Relaxed structures: Hf3Zr3N4O6

The amount of V in Hf3Zr3N4O6 was varied, by putting it in place of one Hf atom (site 3 of 3) in cells of 48 and 32 atoms. In each cell the atoms and the lattice relaxed.

V substituting for Hf (site 3 of 3) in Hf3Zr3N4O6 (Cm), 11.1% V, spin-polarized, relaxed in r2SCAN:
48
Lattice="-5.2459 -6.0239 0.0084 5.2459 -6.0239 -0.0084 -0.0828 0 10.5943" pbc="T T T"
Zr 3.764 -6.024 0.646
Zr -1.476 -8.023 0.652
Zr -1.476 -4.025 0.652
N 3.179 -8.043 0.875
N -2.094 -6.024 0.928
N 3.179 -4.005 0.875
O 0.503 -8.01 1.231
O -4.757 -6.024 1.22
O 0.503 -4.038 1.231
Hf 2.006 -7.983 2.638
O 2.616 -6.024 2.634
Hf 2.006 -4.065 2.638
O -2.632 -8.055 2.745
Hf -3.295 -6.024 2.67
O -2.632 -3.993 2.745
O 0.416 -8.034 4.023
O -4.933 -6.024 4.028
O 0.416 -4.014 4.023
N 3.186 -7.891 4.527
N -2.136 -6.024 4.515
N 3.186 -4.156 4.527
Hf -1.487 -8.056 4.623
Hf -1.487 -3.992 4.623
V 3.765 -6.024 4.673
Zr -3.813 -6.024 5.949
O -3.233 -8.047 5.997
Zr 1.47 -8.001 5.985
O -3.233 -4 5.997
Zr 1.47 -4.047 5.985
O 1.953 -6.024 6.071
O 4.643 -6.024 6.379
O -0.544 -8.035 6.467
O -0.544 -4.013 6.467
N 2.416 -8.042 7.893
N -2.869 -6.024 7.875
N 2.416 -4.005 7.893
Zr -2.072 -8.022 8.012
Zr 3.172 -6.024 7.999
Zr -2.072 -4.026 8.012
O 4.736 -6.024 9.338
O -0.514 -8.016 9.374
O -0.514 -4.032 9.374
N -3.191 -8.025 9.82
N 2.052 -6.024 9.807
N -3.191 -4.023 9.82
Hf 1.472 -8.034 9.935
Hf -3.79 -6.024 9.941
Hf 1.472 -4.014 9.935

V substituting for Hf (site 3 of 3) in Hf3Zr3N4O6 (Cm), 11.1% V, spin-polarized, relaxed in PBE:
48
Lattice="-5.274 -6.0552 0.0084 5.274 -6.0552 -0.0084 -0.0831 0 10.6521" pbc="T T T"
Zr -1.487 -8.065 0.645
Zr 3.779 -6.055 0.642
Zr -1.487 -4.046 0.645
N 3.195 -8.087 0.872
N -2.108 -6.055 0.927
N 3.195 -4.024 0.872
O 0.499 -8.055 1.237
O -4.791 -6.055 1.228
O 0.499 -4.055 1.237
Hf 2.017 -8.024 2.65
O 2.622 -6.055 2.628
Hf 2.017 -4.086 2.65
Hf -3.31 -6.055 2.683
O -2.642 -8.097 2.758
O -2.642 -4.014 2.758
O 0.419 -8.077 4.046
O 0.419 -4.034 4.046
O -4.958 -6.055 4.056
N -2.149 -6.055 4.543
N 3.201 -7.928 4.554
N 3.201 -4.182 4.554
Hf -1.491 -8.1 4.655
V 3.798 -6.055 4.714
Hf -1.491 -4.011 4.655
O -3.253 -8.09 6.037
Zr 1.483 -8.041 6.02
Zr -3.822 -6.055 5.983
Zr 1.483 -4.069 6.02
O -3.253 -4.021 6.037
O 1.951 -6.055 6.122
O 4.674 -6.055 6.418
O -0.541 -8.079 6.507
O -0.541 -4.031 6.507
N 2.431 -8.086 7.936
N -2.882 -6.055 7.917
N 2.431 -4.025 7.936
Zr 3.182 -6.055 8.047
Zr -2.086 -8.064 8.058
Zr -2.086 -4.046 8.058
O -0.518 -8.058 9.422
O 4.759 -6.055 9.385
O -0.518 -4.053 9.422
N -3.207 -8.066 9.868
N 2.063 -6.055 9.856
N -3.207 -4.045 9.868
Hf 1.483 -8.077 9.988
Hf -3.809 -6.055 9.995
Hf 1.483 -4.033 9.988

V substituting for Hf (site 3 of 3) in Hf3Zr3N4O6 (Cm), 16.7% V, spin-polarized, relaxed in r2SCAN:
32
Lattice="-5.239 1.998 0.0129 5.2418 6.0012 -0.0135 0.0906 -3.9987 -10.5882" pbc="T T T"
Zr 3.867 1.997 -9.96
Zr -1.392 0.008 -9.913
N -1.973 -2.011 -9.689
N 3.243 0.016 -9.687
O 0.585 0.004 -9.371
O 0.6 4.003 -9.358
O -2.574 0.005 -7.924
Hf 2.044 -0.03 -7.934
Hf 2.106 4.035 -7.947
O 2.731 1.997 -7.826
O 0.406 0.021 -6.567
O 0.52 3.964 -6.567
N -1.994 1.873 -6.055
N 3.304 4.129 -6.066
Hf -1.377 3.98 -5.964
V -1.398 0.003 -5.911
Zr 1.501 -0.018 -4.649
O 2.13 1.995 -4.635
Zr 1.573 4.02 -4.615
O -3.219 0.005 -4.534
O -0.526 0.024 -4.201
O -0.438 3.973 -4.122
N -2.785 2.012 -2.707
N 2.5 3.991 -2.712
Zr -2.003 0.013 -2.595
Zr -1.971 3.988 -2.577
O -0.43 0.006 -1.24
O -0.427 3.996 -1.221
N -3.097 4 -0.767
N 2.136 6.002 -0.795
Hf 1.547 4.001 -0.661
Hf -3.694 2.002 -0.649

V substituting for Hf (site 3 of 3) in Hf3Zr3N4O6 (Cm), 16.7% V, spin-polarized, relaxed in PBE:
32
Lattice="-5.2676 2.0086 0.0121 5.2702 6.0325 -0.013 0.0897 -4.0193 -10.6471" pbc="T T T"
Zr -1.408 0.009 -9.977
Zr 3.885 2.008 -10.027
N -1.986 -2.023 -9.751
N 3.256 0.018 -9.748
O 0.577 0.009 -9.421
O 0.595 4.02 -9.412
O -2.598 0.006 -7.989
Hf 2.054 -0.03 -7.981
Hf 2.116 4.057 -7.993
O 2.75 2.008 -7.868
O 0.41 0.02 -6.597
O 0.522 3.988 -6.603
N -2.007 1.877 -6.086
N 3.319 4.155 -6.097
Hf -1.383 4.003 -5.993
V -1.392 0.004 -5.929
Zr 1.52 -0.02 -4.672
O 2.139 2.005 -4.656
Zr 1.586 4.042 -4.639
O -3.247 0.005 -4.541
O -0.522 0.024 -4.218
O -0.436 3.995 -4.141
N -2.797 2.024 -2.722
N 2.514 4.01 -2.727
Zr -2.021 0.012 -2.606
Zr -1.984 4.01 -2.589
O -0.435 0.005 -1.251
O -0.433 4.017 -1.231
N -3.114 4.022 -0.776
N 2.148 6.033 -0.806
Hf -3.711 2.013 -0.655
Hf 1.556 4.022 -0.664
